Relaxed structures: Sr3V2O8

In Sr3V2O8, one V atom in 4 was replaced by Nb, Hf or Ta. All runs used one cell of 26 atoms, in which the atoms and the lattice relaxed.

Sr3V2O8 (R-3m), relaxed in r2SCAN+rVV10:
{"group": "R-3m", "cell": {"a": 5.572, "c": 20.094}, "sites": [["O", "6c", 0, 0, 0.3218], ["O", "18h", 0.0001, 0.5001, 0.2316], ["Sr", "3a", 0, 0, 0], ["Sr", "6c", 0, 0, 0.2021], ["V", "6c", 0, 0, 0.4061]]}

Nb substituting for V in Sr3V2O8 (R-3m), 1 in 4, relaxed in r2SCAN:
26
Lattice="2.8455 4.9286 0 -2.8455 4.9286 0 -2.8455 -1.6429 13.4092" pbc="T T T"
O 0 6.571 0.247
Nb 0 3.286 1.448
O 0 1.56 2.077
O -1.494 4.148 2.077
O 1.494 4.148 2.077
Sr 0 6.571 2.706
Sr -2.846 4.929 4.065
O -1.402 2.476 4.689
O 0 4.904 4.689
O -1.444 7.405 4.689
V 0 3.286 5.264
O -2.846 4.929 6.479
Sr -2.846 1.643 6.711
O 0 3.286 6.952
V -2.846 4.929 8.164
O -1.406 0.812 8.726
O -2.846 3.305 8.726
O -1.44 5.74 8.726
Sr 0 3.286 9.365
Sr -2.846 1.643 10.691
O -4.243 4.122 11.366
O -1.448 4.122 11.366
O -2.846 6.543 11.366
V -2.846 4.929 11.948
O -2.846 1.643 13.032
Sr 0 3.286 13.379

Nb substituting for V in Sr3V2O8 (R-3m), 1 in 4, relaxed in PBEsol:
26
Lattice="2.8287 4.8994 0 -2.8287 4.8994 0 -2.8287 -1.6331 13.3232" pbc="T T T"
O 0 6.532 0.256
Nb 0 3.266 1.441
O 0 1.541 2.068
O -1.494 4.129 2.068
O 1.494 4.129 2.068
Sr 0 6.532 2.689
Sr -2.829 4.899 4.038
O -1.402 2.457 4.654
O 0 4.886 4.654
O -1.426 7.356 4.654
V 0 3.266 5.228
O -2.829 4.899 6.429
Sr -2.829 1.633 6.668
O 0 3.266 6.917
V -2.829 4.899 8.114
O -1.406 0.812 8.674
O -2.829 3.275 8.674
O -1.422 5.711 8.674
Sr 0 3.266 9.307
Sr -2.829 1.633 10.62
O -4.227 4.092 11.288
O -1.431 4.092 11.288
O -2.829 6.514 11.288
V -2.829 4.899 11.871
O -2.829 1.633 12.94
Sr 0 3.266 13.292

Nb substituting for V in Sr3V2O8 (R-3m), 1 in 4, relaxed in r2SCAN+rVV10:
26
Lattice="2.8252 4.8934 0 -2.8252 4.8934 0 -2.8252 -1.6311 13.3983" pbc="T T T"
O 0 6.525 0.249
Nb 0 3.262 1.445
O 0 1.543 2.081
O -1.489 4.122 2.081
O 1.489 4.122 2.081
Sr 0 6.525 2.701
Sr -2.825 4.893 4.068
O -1.398 2.455 4.681
O 0 4.877 4.681
O -1.427 7.348 4.681
V 0 3.262 5.259
O -2.825 4.893 6.473
Sr -2.825 1.631 6.705
O 0 3.262 6.948
V -2.825 4.893 8.159
O -1.402 0.809 8.724
O -2.825 3.274 8.724
O -1.423 5.703 8.724
Sr 0 3.262 9.354
Sr -2.825 1.631 10.685
O -4.219 4.089 11.351
O -1.431 4.089 11.351
O -2.825 6.503 11.351
V -2.825 4.893 11.937
O -2.825 1.631 13.017
Sr 0 3.262 13.367

Hf substituting for V in Sr3V2O8 (R-3m), 1 in 4, spin-polarized, relaxed in r2SCAN:
26
Lattice="2.8487 4.934 0 -2.8487 4.934 0 -2.8487 -1.6447 13.4932" pbc="T T T"
O 0 6.579 0.24
Hf 0 3.289 1.443
O 0 1.496 2.127
O -1.553 4.186 2.127
O 1.553 4.186 2.127
Sr 0 6.579 2.736
Sr -2.849 4.934 4.118
O -1.402 2.48 4.731
O 0 4.908 4.731
O -1.446 7.414 4.731
V 0 3.289 5.306
O -2.849 4.934 6.536
Sr -2.849 1.645 6.756
O 0 3.289 6.996
V -2.849 4.934 8.217
O -1.407 0.812 8.775
O -2.849 3.309 8.775
O -1.441 5.747 8.775
Sr 0 3.289 9.415
Sr -2.849 1.645 10.721
O -4.245 4.128 11.429
O -1.453 4.128 11.429
O -2.849 6.546 11.429
V -2.849 4.934 12.018
O -2.849 1.645 13.038
Sr 0 3.289 13.43

Hf substituting for V in Sr3V2O8 (R-3m), 1 in 4, spin-polarized, relaxed in PBEsol:
26
Lattice="2.8322 4.9056 0 -2.8322 4.9056 0 -2.8322 -1.6352 13.4039" pbc="T T T"
O 0 6.541 0.248
Hf 0 3.27 1.44
O 0 1.475 2.116
O -1.554 4.168 2.116
O 1.554 4.168 2.116
Sr 0 6.541 2.716
Sr -2.832 4.906 4.089
O -1.403 2.461 4.695
O 0 4.89 4.695
O -1.429 7.366 4.695
V 0 3.27 5.269
O -2.832 4.906 6.484
Sr -2.832 1.635 6.712
O 0 3.27 6.959
V -2.832 4.906 8.165
O -1.408 0.813 8.72
O -2.832 3.28 8.72
O -1.424 5.719 8.72
Sr 0 3.27 9.357
Sr -2.832 1.635 10.65
O -4.228 4.099 11.348
O -1.436 4.099 11.348
O -2.832 6.518 11.348
V -2.832 4.906 11.938
O -2.832 1.635 12.946
Sr 0 3.27 13.344

Hf substituting for V in Sr3V2O8 (R-3m), 1 in 4, spin-polarized, relaxed in r2SCAN+rVV10:
26
Lattice="2.8258 4.8944 0 -2.8258 4.8944 0 -2.8258 -1.6315 13.4923" pbc="T T T"
O 0 6.526 0.24
Hf 0 3.263 1.437
O 0 1.478 2.136
O -1.545 4.155 2.136
O 1.545 4.155 2.136
Sr 0 6.526 2.732
Sr -2.826 4.894 4.13
O -1.398 2.456 4.727
O 0 4.878 4.727
O -1.427 7.35 4.727
V 0 3.263 5.305
O -2.826 4.894 6.535
Sr -2.826 1.631 6.755
O 0 3.263 6.997
V -2.826 4.894 8.218
O -1.403 0.81 8.779
O -2.826 3.274 8.779
O -1.423 5.704 8.779
Sr 0 3.263 9.409
Sr -2.826 1.631 10.725
O -4.217 4.091 11.421
O -1.434 4.091 11.421
O -2.826 6.501 11.421
V -2.826 4.894 12.016
O -2.826 1.631 13.033
Sr 0 3.263 13.424

Ta substituting for V in Sr3V2O8 (R-3m), 1 in 4, relaxed in r2SCAN:
26
Lattice="2.8477 4.9324 0 -2.8477 4.9324 0 -2.8477 -1.6441 13.4045" pbc="T T T"
O 0 6.577 0.249
Ta 0 3.288 1.447
O 0 1.561 2.076
O -1.496 4.152 2.076
O 1.496 4.152 2.076
Sr 0 6.577 2.709
Sr -2.848 4.932 4.06
O -1.402 2.479 4.688
O 0 4.907 4.688
O -1.445 7.411 4.688
V 0 3.288 5.263
O -2.848 4.932 6.476
Sr -2.848 1.644 6.709
O 0 3.288 6.951
V -2.848 4.932 8.16
O -1.406 0.812 8.722
O -2.848 3.309 8.722
O -1.442 5.744 8.722
Sr 0 3.288 9.363
Sr -2.848 1.644 10.686
O -4.246 4.125 11.363
O -1.45 4.125 11.363
O -2.848 6.547 11.363
V -2.848 4.932 11.944
O -2.848 1.644 13.023
Sr 0 3.288 13.373

Ta substituting for V in Sr3V2O8 (R-3m), 1 in 4, relaxed in PBEsol:
26
Lattice="2.8316 4.9045 0 -2.8316 4.9045 0 -2.8316 -1.6348 13.3192" pbc="T T T"
O 0 6.539 0.257
Ta 0 3.27 1.44
O 0 1.541 2.068
O -1.497 4.134 2.068
O 1.497 4.134 2.068
Sr 0 6.539 2.693
Sr -2.832 4.905 4.035
O -1.403 2.46 4.654
O 0 4.89 4.654
O -1.429 7.364 4.654
V 0 3.27 5.228
O -2.832 4.905 6.426
Sr -2.832 1.635 6.667
O 0 3.27 6.916
V -2.832 4.905 8.111
O -1.407 0.812 8.67
O -2.832 3.28 8.67
O -1.425 5.717 8.67
Sr 0 3.27 9.306
Sr -2.832 1.635 10.613
O -4.23 4.097 11.285
O -1.433 4.097 11.285
O -2.832 6.519 11.285
V -2.832 4.905 11.867
O -2.832 1.635 12.929
Sr 0 3.27 13.287

Ta substituting for V in Sr3V2O8 (R-3m), 1 in 4, relaxed in r2SCAN+rVV10:
26
Lattice="2.8273 4.897 0 -2.8273 4.897 0 -2.8273 -1.6323 13.3935" pbc="T T T"
O 0 6.529 0.251
Ta 0 3.265 1.445
O 0 1.544 2.08
O -1.491 4.125 2.08
O 1.491 4.125 2.08
Sr 0 6.529 2.704
Sr -2.827 4.897 4.064
O -1.399 2.457 4.68
O 0 4.88 4.68
O -1.428 7.354 4.68
V 0 3.265 5.258
O -2.827 4.897 6.469
Sr -2.827 1.632 6.704
O 0 3.265 6.947
V -2.827 4.897 8.155
O -1.402 0.81 8.72
O -2.827 3.278 8.72
O -1.425 5.707 8.72
Sr 0 3.265 9.352
Sr -2.827 1.632 10.679
O -4.222 4.092 11.348
O -1.433 4.092 11.348
O -2.827 6.507 11.348
V -2.827 4.897 11.933
O -2.827 1.632 13.008
Sr 0 3.265 13.361
